Relaxed structures: SrFeO2

In SrFeO2, every Fe atom was replaced by Cu or Cd. Each began in the structure of SrFeO2, and the atoms and the lattice relaxed within its symmetry.

SrFeO2 (P4/mmm), spin-polarized, relaxed in LDA (Quantum ESPRESSO):
{"group": "P4/mmm", "cell": {"a": 3.758, "c": 3.454}, "sites": [["Fe", "1a", 0, 0, 0], ["O", "2f", 0, 0.5, 0], ["Sr", "1d", 0.5, 0.5, 0.5]]}

SrFeO2 (P4/mmm), spin-polarized, relaxed in r2SCAN+rVV10 (VASP):
{"group": "P4/mmm", "cell": {"a": 3.934, "c": 3.476}, "sites": [["Fe", "1a", 0, 0, 0], ["O", "2f", 0, 0.5, 0], ["Sr", "1d", 0.5, 0.5, 0.5]]}

SrCdO2 (P4/mmm), unstable to distortion according to a learned potential, relaxed in PBEsol (VASP):
{"group": "P4/mmm", "cell": {"a": 4.326, "c": 3.331}, "sites": [["Cd", "1a", 0, 0, 0], ["O", "2f", 0, 0.5, 0], ["Sr", "1d", 0.5, 0.5, 0.5]]}

SrCdO2 (P4/mmm), unstable to distortion according to a learned potential, relaxed in LDA (Quantum ESPRESSO):
{"group": "P4/mmm", "cell": {"a": 4.268, "c": 3.263}, "sites": [["Cd", "1a", 0, 0, 0], ["O", "2f", 0, 0.5, 0], ["Sr", "1d", 0.5, 0.5, 0.5]]}

SrCdO2 (P4/mmm), unstable to distortion according to a learned potential, relaxed in r2SCAN+rVV10 (VASP):
{"group": "P4/mmm", "cell": {"a": 4.339, "c": 3.322}, "sites": [["Cd", "1a", 0, 0, 0], ["O", "2f", 0, 0.5, 0], ["Sr", "1d", 0.5, 0.5, 0.5]]}

SrCdO2 (P4/mmm), held on the lattice of SrFeO2, relaxed in PBEsol (VASP):
{"group": "P4/mmm", "cell": {"a": 3.85, "c": 3.475}, "sites": [["Cd", "1a", 0, 0, 0], ["O", "2f", 0, 0.5, 0], ["Sr", "1d", 0.5, 0.5, 0.5]]}

SrCdO2 (P4/mmm), held on the lattice of SrFeO2, relaxed in LDA (Quantum ESPRESSO):
{"group": "P4/mmm", "cell": {"a": 3.758, "c": 3.454}, "sites": [["Cd", "1a", 0, 0, 0], ["O", "2f", 0, 0.5, 0], ["Sr", "1d", 0.5, 0.5, 0.5]]}

SrCdO2 (P4/mmm), held on the lattice of SrFeO2, relaxed in r2SCAN+rVV10 (VASP):
{"group": "P4/mmm", "cell": {"a": 3.934, "c": 3.476}, "sites": [["Cd", "1a", 0, 0, 0], ["O", "2f", 0, 0.5, 0], ["Sr", "1d", 0.5, 0.5, 0.5]]}
